Relaxed structures: CsK2Sb

Biaxial strain was applied to CsK2Sb in the (001) plane. Positive strain is tensile. The atoms and the rest of the lattice relaxed, so that the only stress is the imposed one.

CsK2Sb (Fm-3m), relaxed in PBEsol (Quantum ESPRESSO):
{"group": "Fm-3m", "cell": {"a": 8.537}, "sites": [["Cs", "4a", 0, 0, 0], ["K", "8c", 0.25, 0.25, 0.25], ["Sb", "4b", 0, 0, 0.5]]}

CsK2Sb (Fm-3m), relaxed in AM05 (VASP):
{"group": "Fm-3m", "cell": {"a": 8.659}, "sites": [["Cs", "4a", 0, 0, 0], ["K", "8c", 0.25, 0.25, 0.25], ["Sb", "4b", 0, 0, 0.5]]}

CsK2Sb (Fm-3m), relaxed in BEEF-vdW (VASP):
{"group": "Fm-3m", "cell": {"a": 8.867}, "sites": [["Cs", "4a", 0, 0, 0], ["K", "8c", 0.25, 0.25, 0.25], ["Sb", "4b", 0, 0, 0.5]]}

CsK2Sb (Fm-3m), -1% biaxial strain in the (001) plane, relaxed in r2SCAN (VASP):
{"group": "I4/mmm", "cell": {"a": 6.053, "c": 8.721}, "sites": [["Cs", "2a", 0, 0, 0], ["K", "4d", 0, 0.5, 0.25], ["Sb", "2b", 0, 0, 0.5]]}

CsK2Sb (Fm-3m), -1% biaxial strain in the (001) plane, relaxed in PBEsol (Quantum ESPRESSO):
{"group": "I4/mmm", "cell": {"a": 5.976, "c": 8.617}, "sites": [["Cs", "2a", 0, 0, 0], ["K", "4d", 0, 0.5, 0.25], ["Sb", "2b", 0, 0, 0.5]]}

CsK2Sb (Fm-3m), -1% biaxial strain in the (001) plane, relaxed in AM05 (VASP):
{"group": "I4/mmm", "cell": {"a": 6.062, "c": 8.74}, "sites": [["Cs", "2a", 0, 0, 0], ["K", "4d", 0, 0.5, 0.25], ["Sb", "2b", 0, 0, 0.5]]}

CsK2Sb (Fm-3m), -1% biaxial strain in the (001) plane, relaxed in BEEF-vdW (VASP):
{"group": "I4/mmm", "cell": {"a": 6.208, "c": 8.951}, "sites": [["Cs", "2a", 0, 0, 0], ["K", "4d", 0, 0.5, 0.25], ["Sb", "2b", 0, 0, 0.5]]}

CsK2Sb (Fm-3m), -2% biaxial strain in the (001) plane, relaxed in r2SCAN (VASP):
{"group": "I4/mmm", "cell": {"a": 5.992, "c": 8.803}, "sites": [["Cs", "2a", 0, 0, 0], ["K", "4d", 0, 0.5, 0.25], ["Sb", "2b", 0, 0, 0.5]]}

CsK2Sb (Fm-3m), -2% biaxial strain in the (001) plane, relaxed in PBEsol (Quantum ESPRESSO):
{"group": "I4/mmm", "cell": {"a": 5.916, "c": 8.702}, "sites": [["Cs", "2a", 0, 0, 0], ["K", "4d", 0, 0.5, 0.25], ["Sb", "2b", 0, 0, 0.5]]}

CsK2Sb (Fm-3m), -2% biaxial strain in the (001) plane, relaxed in AM05 (VASP):
{"group": "I4/mmm", "cell": {"a": 6.0, "c": 8.827}, "sites": [["Cs", "2a", 0, 0, 0], ["K", "4d", 0, 0.5, 0.25], ["Sb", "2b", 0, 0, 0.5]]}

CsK2Sb (Fm-3m), -2% biaxial strain in the (001) plane, relaxed in BEEF-vdW (VASP):
{"group": "I4/mmm", "cell": {"a": 6.145, "c": 9.041}, "sites": [["Cs", "2a", 0, 0, 0], ["K", "4d", 0, 0.5, 0.25], ["Sb", "2b", 0, 0, 0.5]]}

CsK2Sb (Fm-3m), -3% biaxial strain in the (001) plane, relaxed in r2SCAN (VASP):
{"group": "I4/mmm", "cell": {"a": 5.931, "c": 8.888}, "sites": [["Cs", "2a", 0, 0, 0], ["K", "4d", 0, 0.5, 0.25], ["Sb", "2b", 0, 0, 0.5]]}

CsK2Sb (Fm-3m), -3% biaxial strain in the (001) plane, relaxed in PBEsol (Quantum ESPRESSO):
{"group": "I4/mmm", "cell": {"a": 5.855, "c": 8.792}, "sites": [["Cs", "2a", 0, 0, 0], ["K", "4d", 0, 0.5, 0.25], ["Sb", "2b", 0, 0, 0.5]]}

CsK2Sb (Fm-3m), -3% biaxial strain in the (001) plane, relaxed in AM05 (VASP):
{"group": "I4/mmm", "cell": {"a": 5.939, "c": 8.919}, "sites": [["Cs", "2a", 0, 0, 0], ["K", "4d", 0, 0.5, 0.25], ["Sb", "2b", 0, 0, 0.5]]}

CsK2Sb (Fm-3m), -3% biaxial strain in the (001) plane, relaxed in BEEF-vdW (VASP):
{"group": "I4/mmm", "cell": {"a": 6.082, "c": 9.135}, "sites": [["Cs", "2a", 0, 0, 0], ["K", "4d", 0, 0.5, 0.25], ["Sb", "2b", 0, 0, 0.5]]}

CsK2Sb (Fm-3m), -3% biaxial strain in the (001) plane, other dimensions held, relaxed in r2SCAN (VASP):
{"group": "I4/mmm", "cell": {"a": 5.931, "c": 8.647}, "sites": [["Cs", "2a", 0, 0, 0], ["K", "4d", 0, 0.5, 0.25], ["Sb", "2b", 0, 0, 0.5]]}

CsK2Sb (Fm-3m), -3% biaxial strain in the (001) plane, other dimensions held, relaxed in PBEsol (Quantum ESPRESSO):
{"group": "I4/mmm", "cell": {"a": 5.855, "c": 8.537}, "sites": [["Cs", "2a", 0, 0, 0], ["K", "4d", 0, 0.5, 0.25], ["Sb", "2b", 0, 0, 0.5]]}

CsK2Sb (Fm-3m), -3% biaxial strain in the (001) plane, other dimensions held, relaxed in AM05 (VASP):
{"group": "I4/mmm", "cell": {"a": 5.939, "c": 8.659}, "sites": [["Cs", "2a", 0, 0, 0], ["K", "4d", 0, 0.5, 0.25], ["Sb", "2b", 0, 0, 0.5]]}

CsK2Sb (Fm-3m), -3% biaxial strain in the (001) plane, other dimensions held, relaxed in BEEF-vdW (VASP):
{"group": "I4/mmm", "cell": {"a": 6.082, "c": 8.868}, "sites": [["Cs", "2a", 0, 0, 0], ["K", "4d", 0, 0.5, 0.25], ["Sb", "2b", 0, 0, 0.5]]}
